Relaxed structures: Ge2As2Te5

In Ge2As2Te5, one Ge atom in 8 was replaced by Cl, Cd or Au. All runs used one cell of 36 atoms, in which the atoms and the lattice relaxed.

Cl substituting for Ge in Ge2As2Te5 (P-3m1), 1 in 8, relaxed in r2SCAN+rVV10 (VASP):
{"group": "P3m1", "cell": {"a": 8.222, "c": 16.745}, "sites": [["As", "1b", "1/3", "2/3", 0.2979], ["As", "1b", "1/3", "2/3", 0.6839], ["As", "3d", 0.3321, 0.166, 0.6762], ["As", "3d", 0.344, 0.172, 0.3392], ["Cl", "1a", 0, 0, 0.095], ["Ge", "1c", "2/3", "1/3", 0.898], ["Ge", "3d", 0.0033, 0.5016, 0.1132], ["Ge", "3d", 0.1678, 0.3356, 0.8938], ["Te", "1a", 0, 0, 0.4253], ["Te", "1a", 0, 0, 0.7885], ["Te", "1b", "1/3", "2/3", 0.9948], ["Te", "1c", "2/3", "1/3", 0.2071], ["Te", "1c", "2/3", "1/3", 0.5838], ["Te", "3d", 0.0016, 0.5008, 0.7841], ["Te", "3d", 0.1667, 0.3334, 0.5819], ["Te", "3d", 0.1724, 0.3449, 0.2106], ["Te", "3d", 0.3497, 0.1748, 0.987], ["Te", "3d", 0.5002, 0.0003, 0.4226]]}

Cl substituting for Ge in Ge2As2Te5 (P-3m1), 1 in 8, relaxed in rev-vdW-DF2 (VASP):
{"group": "P3m1", "cell": {"a": 8.284, "c": 16.625}, "sites": [["As", "1b", "1/3", "2/3", 0.3045], ["As", "1b", "1/3", "2/3", 0.6791], ["As", "3d", 0.3323, 0.1661, 0.6739], ["As", "3d", 0.3421, 0.171, 0.3381], ["Cl", "1a", 0, 0, 0.0964], ["Ge", "1c", "2/3", "1/3", 0.8962], ["Ge", "3d", 0.0031, 0.5015, 0.1142], ["Ge", "3d", 0.1676, 0.3352, 0.8939], ["Te", "1a", 0, 0, 0.4262], ["Te", "1a", 0, 0, 0.7865], ["Te", "1b", "1/3", "2/3", 0.9964], ["Te", "1c", "2/3", "1/3", 0.2107], ["Te", "1c", "2/3", "1/3", 0.5786], ["Te", "3d", 0.002, 0.501, 0.7822], ["Te", "3d", 0.1664, 0.3329, 0.5779], ["Te", "3d", 0.1716, 0.3431, 0.214], ["Te", "3d", 0.35, 0.175, 0.9888], ["Te", "3d", 0.5002, 0.0005, 0.4255]]}

Cd substituting for Ge in Ge2As2Te5 (P-3m1), 1 in 8, relaxed in r2SCAN+rVV10 (VASP):
{"group": "P3m1", "cell": {"a": 8.234, "c": 16.789}, "sites": [["As", "1b", "1/3", "2/3", 0.317], ["As", "1b", "1/3", "2/3", 0.6912], ["As", "3d", 0.3301, 0.165, 0.6782], ["As", "3d", 0.3356, 0.1678, 0.3194], ["Cd", "1a", 0, 0, 0.1067], ["Ge", "1c", "2/3", "1/3", 0.9017], ["Ge", "3d", 0.0013, 0.5007, 0.1053], ["Ge", "3d", 0.1681, 0.3361, 0.8915], ["Te", "1a", 0, 0, 0.411], ["Te", "1a", 0, 0, 0.7918], ["Te", "1b", "1/3", "2/3", 0.9999], ["Te", "1c", "2/3", "1/3", 0.2073], ["Te", "1c", "2/3", "1/3", 0.5875], ["Te", "3d", 0.0008, 0.5004, 0.7926], ["Te", "3d", 0.1678, 0.3356, 0.5899], ["Te", "3d", 0.1694, 0.3389, 0.2081], ["Te", "3d", 0.3356, 0.1678, 0.9992], ["Te", "3d", 0.5003, 0.0006, 0.411]]}

Cd substituting for Ge in Ge2As2Te5 (P-3m1), 1 in 8, relaxed in rev-vdW-DF2 (VASP):
{"group": "P3m1", "cell": {"a": 8.297, "c": 16.6}, "sites": [["As", "1b", "1/3", "2/3", 0.3202], ["As", "1b", "1/3", "2/3", 0.6852], ["As", "3d", 0.3316, 0.1658, 0.6731], ["As", "3d", 0.3358, 0.1679, 0.3257], ["Cd", "1a", 0, 0, 0.1083], ["Ge", "1c", "2/3", "1/3", 0.8995], ["Ge", "3d", 0.0012, 0.5006, 0.1074], ["Ge", "3d", 0.1676, 0.3351, 0.8902], ["Te", "1a", 0, 0, 0.4194], ["Te", "1a", 0, 0, 0.787], ["Te", "1b", "1/3", "2/3", 0.9995], ["Te", "1c", "2/3", "1/3", 0.2119], ["Te", "1c", "2/3", "1/3", 0.5791], ["Te", "3d", 0.0003, 0.5002, 0.4186], ["Te", "3d", 0.1681, 0.3363, 0.5822], ["Te", "3d", 0.1691, 0.3381, 0.2125], ["Te", "3d", 0.3351, 0.1675, 0.999], ["Te", "3d", 0.5002, 0.0003, 0.7879]]}

Au substituting for Ge in Ge2As2Te5 (P-3m1), 1 in 8, relaxed in r2SCAN+rVV10 (VASP):
{"group": "P3m1", "cell": {"a": 8.204, "c": 16.589}, "sites": [["As", "1b", "1/3", "2/3", 0.3056], ["As", "1b", "1/3", "2/3", 0.6923], ["As", "3d", 0.3294, 0.1647, 0.6742], ["As", "3d", 0.3383, 0.1692, 0.3247], ["Au", "1a", 0, 0, 0.1063], ["Ge", "1c", "2/3", "1/3", 0.9088], ["Ge", "3d", 0.0016, 0.5008, 0.1072], ["Ge", "3d", 0.1684, 0.3367, 0.8918], ["Te", "1a", 0, 0, 0.4168], ["Te", "1a", 0, 0, 0.7909], ["Te", "1b", "1/3", "2/3", 0.9997], ["Te", "1c", "2/3", "1/3", 0.2096], ["Te", "1c", "2/3", "1/3", 0.5807], ["Te", "3d", 0.0023, 0.5012, 0.4142], ["Te", "3d", 0.166, 0.332, 0.2067], ["Te", "3d", 0.168, 0.336, 0.5852], ["Te", "3d", 0.3301, 0.1651, 0.0006], ["Te", "3d", 0.5004, 0.0008, 0.7919]]}

Au substituting for Ge in Ge2As2Te5 (P-3m1), 1 in 8, relaxed in rev-vdW-DF2 (VASP):
{"group": "P3m1", "cell": {"a": 8.261, "c": 16.495}, "sites": [["As", "1b", "1/3", "2/3", 0.3103], ["As", "1b", "1/3", "2/3", 0.6875], ["As", "3d", 0.3307, 0.1654, 0.6711], ["As", "3d", 0.337, 0.1685, 0.328], ["Au", "1a", 0, 0, 0.1082], ["Ge", "1c", "2/3", "1/3", 0.9069], ["Ge", "3d", 0.001, 0.5005, 0.1085], ["Ge", "3d", 0.1681, 0.3362, 0.8907], ["Te", "1a", 0, 0, 0.4222], ["Te", "1a", 0, 0, 0.7873], ["Te", "1b", "1/3", "2/3", 0.9995], ["Te", "1c", "2/3", "1/3", 0.2127], ["Te", "1c", "2/3", "1/3", 0.5748], ["Te", "3d", 0.0032, 0.5016, 0.4196], ["Te", "3d", 0.1651, 0.3302, 0.2099], ["Te", "3d", 0.1685, 0.337, 0.5798], ["Te", "3d", 0.3289, 0.1645, 0.0009], ["Te", "3d", 0.5012, 0.0023, 0.7883]]}
